LaTi2In3 (P4/mmm)

LaTi2In3 was built from LaSc2In3 (P4/mmm) by replacing Sc by Ti.

We optimised the atoms and lattice with plane-wave r2SCAN in our DFT code, keeping the symmetry. We then ran the hybrid HSE06 (our DFT code) and PBEsol+SOC (VASP) on the result. For comparison we relaxed it with PBEsol (our DFT code).

Computing times, on virtual CPUs of a shared Intel Xeon server
Method | k-points | One run
r2SCAN (our DFT code) | 11×11×4 | 90 s on 2 CPUs
r2SCAN (VASP) | 11×11×4 | not given
PBEsol (our DFT code) | 11×11×4 | 1.7 min on 1 CPU
PBEsol+SOC (VASP) | 11×11×4 | not given
r2SCAN (our DFT code, second run) | 11×11×4 | 72 s on 2 CPUs
rMS-RPBEl (VASP) | 11×11×4 | not given
HSE06 (our DFT code) | 9×9×3 | 2.1 min on 8 CPUs
PBEsol+DMFT (w2dynamics) | 10×10×4 | not given
One run is the wall time to compute the 6-atom cell from scratch, at fixed geometry with those k-points, plus any analysis of its bands, orbitals and charges, which differs between methods. DMFT's k-points and times are for primitive cells, which can have fewer atoms, and one run covers its bands and all the iterations of its loop.

A machine-learned potential finds that this structure, once disturbed, distorts and gains at least 19 meV per atom. r2SCAN tends to overstate a metal's moments. HSE06 tends to make a metal's bands too wide and its moments too large, so a GGA is often nearer to measurement. The density of states is a broadened average over interpolated bands, and can be 20% or more from the value at the Fermi level itself. Bulk LaTi2In3 was computed with parallel spins. At its relaxed geometry under PBEsol, the lower of two antiparallel starts ends within 15 meV per magnetic atom, so the true order is left open. That test may not hold for r2SCAN, which finds much larger moments.

Property | r2SCAN | HSE06 | PBEsol | PBEsol+SOC
Formation energy (eV/atom) | −0.291 | n/a | −0.230 | n/a
Spin moment per atom (μB) | 0.31 | 0.52 | 0.09 | 0.19
Volume per atom (Å³) | 23.00 | n/a | 22.05 | n/a
Density of states at E_F (states/eV per atom) | 0.69 | 0.53 | 1.11 | 1.11
Highest phonon at Γ (cm⁻¹) | n/a | n/a | 214 | n/a

It has no band gap in r2SCAN. It has none in HSE06 either. Dynamical mean-field theory (PBEsol+DMFT in w2dynamics; U = 3.7 eV and J = 0.57 eV on Ti d; no 4f states) describes the paramagnet at 600 K. Such results depend on U and J. The paramagnet is a Fermi liquid. It has a mass enhancement of 1.4 and no large unscreened d moment.

At 0 K, PBEsol finds it unstable against strain.

The crystal is tetragonal (P4/mmm). Its primitive cell in fractional coordinates:
a, b, c = 3.56, 3.56, 10.886 Å; α, β, γ = 90°, 90°, 90°
Ti 0 0 0.3668
Ti 0 0 0.6332
In 0.5 0.5 0.5
In 0.5 0.5 0.2123
In 0.5 0.5 0.7877
La 0 0 0